Crystal record: ScNbSi (I4/mmm)

The starting structure is a calculated one from the Alexandria database (agm002317742).

Our DFT code relaxed the cell in r2SCAN, with our DFT code's soft PAW datasets, plane waves to 500 eV, Gaussian smearing of 0.1 eV. That geometry also served for the hybrid HSE06 (our DFT code). A copy was also relaxed with PBEsol (our DFT code) and the machine-learned potential SevenNet-0.

Computing times, on virtual CPUs of a shared Intel Xeon server
Method | k-points | One run
r2SCAN (our DFT code) | 10×10×10 | 1.8 min on 1 CPU
r2SCAN (VASP) | 10×10×10 | not given
PBEsol (our DFT code) | 10×10×10 | 79 s on 1 CPU
mBEEF (VASP) | 10×10×10 | not given
r2SCAN (our DFT code, second run) | 10×10×10 | 79 s on 1 CPU
HSE06 (our DFT code) | 10×10×10 | 97 s on 12 CPUs
HISS (our DFT code) | 10×10×10 | 2.3 min on 12 CPUs
SevenNet-0 | n/a | under 1 s on 1 CPU
One run is the wall time to compute the 6-atom cell from scratch, at fixed geometry with those k-points, plus any analysis of its bands, orbitals and charges, which differs between methods.

HSE06 tends to make a metal's bands too wide and its moments too large, so a GGA is often nearer to measurement. The density of states is a broadened average over interpolated bands, and can be 20% or more from the value at the Fermi level itself.

The crystal is tetragonal (I4/mmm). Its primitive cell in POSCAR format:
ScNbSi
1.0
0 -3.8747 0
-3.8747 0 0
-1.9374 1.9374 -7.3829
Si Sc Nb
2 2 2
Direct
0.6326 0.3674 0.2652
0.3674 0.6326 0.7348
0.8247 0.1753 0.6493
0.1753 0.8247 0.3507
0.5 0 0
0 0.5 0

Property | Method and value
Formation energy (eV/atom) | r2SCAN gives −0.676, PBEsol gives −0.670, SevenNet-0 gives −0.701
Volume per atom (Å³) | r2SCAN gives 18.47, PBEsol gives 17.94, SevenNet-0 gives 18.63
Bulk modulus (GPa) | SevenNet-0 gives 125
Density of states at E_F (states/eV per atom) | r2SCAN gives 1.02, HSE06 gives 0.82, PBEsol gives 1.07
Highest phonon at Γ (cm⁻¹) | PBEsol gives 328, SevenNet-0 gives 300

It has no band gap in r2SCAN, and the states at the Fermi level are mainly Sc d and Nb d. It has none in HSE06 or HISS either.

At 0 K, PBEsol finds almost no stiffness against one strain.